Relaxed structures: LuScCu2O2Se2

Hydrostatic pressure was applied to LuScCu2O2Se2. The atoms and the lattice relaxed at each pressure.

LuScCu2O2Se2 (P4mm), relaxed in HSE06 (VASP):
{"group": "P4mm", "cell": {"a": 3.761, "c": 8.76}, "sites": [["Cu", "2c", 0, 0.5, 0.379], ["Lu", "1a", 0, 0, 0.0005], ["O", "2c", 0, 0.5, 0.8694], ["Sc", "1b", 0.5, 0.5, 0.7631], ["Se", "1a", 0, 0, 0.5656], ["Se", "1b", 0.5, 0.5, 0.1841]]}

LuScCu2O2Se2 (P4mm), at 5 GPa, relaxed in HSE06 (VASP):
{"group": "P4mm", "cell": {"a": 3.714, "c": 8.554}, "sites": [["Cu", "2c", 0, 0.5, 0.3791], ["Lu", "1a", 0, 0, 0.0036], ["O", "2c", 0, 0.5, 0.8689], ["Sc", "1b", 0.5, 0.5, 0.7586], ["Se", "1a", 0, 0, 0.5685], ["Se", "1b", 0.5, 0.5, 0.1833]]}

LuScCu2O2Se2 (P4mm), at 5 GPa, relaxed in PBEsol (GPAW):
{"group": "P4mm", "cell": {"a": 3.677, "c": 8.4}, "sites": [["Cu", "2c", 0, 0.5, 0.3788], ["Lu", "1a", 0, 0, 0.0063], ["O", "2c", 0, 0.5, 0.8692], ["Sc", "1b", 0.5, 0.5, 0.7548], ["Se", "1a", 0, 0, 0.5711], ["Se", "1b", 0.5, 0.5, 0.182]]}

LuScCu2O2Se2 (P4mm), at 5 GPa, relaxed in r2SCAN (VASP):
{"group": "P4mm", "cell": {"a": 3.704, "c": 8.534}, "sites": [["Cu", "2c", 0, 0.5, 0.3791], ["Lu", "1a", 0, 0, 0.0044], ["O", "2c", 0, 0.5, 0.8695], ["Sc", "1b", 0.5, 0.5, 0.7562], ["Se", "1a", 0, 0, 0.5682], ["Se", "1b", 0.5, 0.5, 0.1841]]}

LuScCu2O2Se2 (P4mm), at 10 GPa, relaxed in HSE06 (VASP):
{"group": "P4mm", "cell": {"a": 3.676, "c": 8.381}, "sites": [["Cu", "2c", 0, 0.5, 0.3791], ["Lu", "1a", 0, 0, 0.0064], ["O", "2c", 0, 0.5, 0.8687], ["Sc", "1b", 0.5, 0.5, 0.7551], ["Se", "1a", 0, 0, 0.5706], ["Se", "1b", 0.5, 0.5, 0.1824]]}

LuScCu2O2Se2 (P4mm), at 10 GPa, relaxed in PBEsol (GPAW):
{"group": "P4mm", "cell": {"a": 3.643, "c": 8.232}, "sites": [["Cu", "2c", 0, 0.5, 0.379], ["Lu", "1a", 0, 0, 0.0092], ["O", "2c", 0, 0.5, 0.8688], ["Sc", "1b", 0.5, 0.5, 0.7512], ["Se", "1a", 0, 0, 0.5734], ["Se", "1b", 0.5, 0.5, 0.1806]]}

LuScCu2O2Se2 (P4mm), at 10 GPa, relaxed in r2SCAN (VASP):
{"group": "P4mm", "cell": {"a": 3.669, "c": 8.361}, "sites": [["Cu", "2c", 0, 0.5, 0.3792], ["Lu", "1a", 0, 0, 0.0073], ["O", "2c", 0, 0.5, 0.8692], ["Sc", "1b", 0.5, 0.5, 0.7527], ["Se", "1a", 0, 0, 0.5702], ["Se", "1b", 0.5, 0.5, 0.1831]]}

LuScCu2O2Se2 (P4mm), at 20 GPa, relaxed in HSE06 (VASP):
{"group": "P4mm", "cell": {"a": 3.617, "c": 8.099}, "sites": [["Cu", "2c", 0, 0.5, 0.3792], ["Lu", "1a", 0, 0, 0.0112], ["O", "2c", 0, 0.5, 0.8683], ["Sc", "1b", 0.5, 0.5, 0.7494], ["Se", "1a", 0, 0, 0.5738], ["Se", "1b", 0.5, 0.5, 0.1806]]}

LuScCu2O2Se2 (P4mm), at 20 GPa, relaxed in PBEsol (GPAW):
{"group": "P4mm", "cell": {"a": 3.59, "c": 7.957}, "sites": [["Cu", "2c", 0, 0.5, 0.3792], ["Lu", "1a", 0, 0, 0.0142], ["O", "2c", 0, 0.5, 0.8684], ["Sc", "1b", 0.5, 0.5, 0.7455], ["Se", "1a", 0, 0, 0.5768], ["Se", "1b", 0.5, 0.5, 0.1783]]}

LuScCu2O2Se2 (P4mm), at 20 GPa, relaxed in r2SCAN (VASP):
{"group": "P4mm", "cell": {"a": 3.613, "c": 8.089}, "sites": [["Cu", "2c", 0, 0.5, 0.379], ["Lu", "1a", 0, 0, 0.0123], ["O", "2c", 0, 0.5, 0.8689], ["Sc", "1b", 0.5, 0.5, 0.7475], ["Se", "1a", 0, 0, 0.5732], ["Se", "1b", 0.5, 0.5, 0.1812]]}
